Relaxed structures: Ba2Au6ZnGa

In Ba2Au6ZnGa, one Ga atom in 4 was replaced by Al, Si or Cd. All runs used one cell of 40 atoms, in which the atoms and the lattice relaxed.

Ba2Au6ZnGa (R-3m), relaxed in PBEsol:
{"group": "R-3m", "cell": {"a": 6.848, "c": 17.488}, "sites": [["Au", "18h", 0.059, 0.5295, 0.7803], ["Ba", "6c", 0, 0, 0.2847], ["Ga", "3b", 0, 0, 0.5], ["Zn", "3a", 0, 0, 0]]}

Al substituting for Ga in Ba2Au6ZnGa (R-3m), 1 in 4, relaxed in r2SCAN:
{"group": "R-3m", "cell": {"a": 13.772, "c": 17.812}, "sites": [["Al", "3b", 0, 0, 0.5], ["Au", "18h", 0.0695, 0.139, 0.8895], ["Au", "18h", 0.0969, 0.1938, 0.4448], ["Au", "36i", 0.0279, 0.2639, 0.2225], ["Ba", "6c", 0, 0, 0.2825], ["Ba", "18h", 0.001, 0.5005, 0.2831], ["Ga", "9d", 0, 0.5, 0.5], ["Zn", "3a", 0, 0, 0], ["Zn", "9e", 0, 0.5, 0]]}

Al substituting for Ga in Ba2Au6ZnGa (R-3m), 1 in 4, relaxed in PBEsol:
{"group": "R-3m", "cell": {"a": 13.684, "c": 17.513}, "sites": [["Al", "3b", 0, 0, 0.5], ["Au", "18h", 0.0687, 0.1373, 0.8867], ["Au", "18h", 0.0977, 0.1954, 0.4473], ["Au", "36i", 0.0296, 0.2647, 0.2197], ["Ba", "6c", 0, 0, 0.2839], ["Ba", "18h", 0.001, 0.5005, 0.2845], ["Ga", "9d", 0, 0.5, 0.5], ["Zn", "3a", 0, 0, 0], ["Zn", "9e", 0, 0.5, 0]]}

Si substituting for Ga in Ba2Au6ZnGa (R-3m), 1 in 4, relaxed in r2SCAN:
{"group": "R-3m", "cell": {"a": 13.717, "c": 17.844}, "sites": [["Au", "18h", 0.0696, 0.1393, 0.8896], ["Au", "18h", 0.0942, 0.1883, 0.4424], ["Au", "36i", 0.0293, 0.2674, 0.2221], ["Ba", "6c", 0, 0, 0.2829], ["Ba", "18h", 0.0002, 0.5001, 0.2835], ["Ga", "9d", 0, 0.5, 0.5], ["Si", "3b", 0, 0, 0.5], ["Zn", "3a", 0, 0, 0], ["Zn", "9e", 0, 0.5, 0]]}

Si substituting for Ga in Ba2Au6ZnGa (R-3m), 1 in 4, relaxed in PBEsol:
{"group": "R-3m", "cell": {"a": 13.623, "c": 17.558}, "sites": [["Au", "18h", 0.0687, 0.1373, 0.8863], ["Au", "18h", 0.095, 0.1901, 0.4449], ["Au", "36i", 0.031, 0.2676, 0.2193], ["Ba", "6c", 0, 0, 0.2851], ["Ba", "18h", 0.0001, 0.5001, 0.2849], ["Ga", "9d", 0, 0.5, 0.5], ["Si", "3b", 0, 0, 0.5], ["Zn", "3a", 0, 0, 0], ["Zn", "9e", 0, 0.5, 0]]}

Cd substituting for Ga in Ba2Au6ZnGa (R-3m), 1 in 4, relaxed in r2SCAN:
{"group": "R-3m", "cell": {"a": 13.917, "c": 17.7}, "sites": [["Au", "18h", 0.0692, 0.1384, 0.8889], ["Au", "18h", 0.1026, 0.2052, 0.4466], ["Au", "36i", 0.0249, 0.2581, 0.2238], ["Ba", "6c", 0, 0, 0.2835], ["Ba", "18h", 0.0021, 0.5011, 0.7177], ["Cd", "3b", 0, 0, 0.5], ["Ga", "9d", 0, 0.5, 0.5], ["Zn", "3a", 0, 0, 0], ["Zn", "9e", 0, 0.5, 0]]}

Cd substituting for Ga in Ba2Au6ZnGa (R-3m), 1 in 4, relaxed in PBEsol:
{"group": "R-3m", "cell": {"a": 13.83, "c": 17.392}, "sites": [["Au", "18h", 0.0684, 0.1369, 0.8865], ["Au", "18h", 0.1032, 0.2065, 0.4497], ["Au", "36i", 0.0267, 0.2592, 0.221], ["Ba", "6c", 0, 0, 0.285], ["Ba", "18h", 0.0024, 0.5012, 0.7159], ["Cd", "3b", 0, 0, 0.5], ["Ga", "9d", 0, 0.5, 0.5], ["Zn", "3a", 0, 0, 0], ["Zn", "9e", 0, 0.5, 0]]}
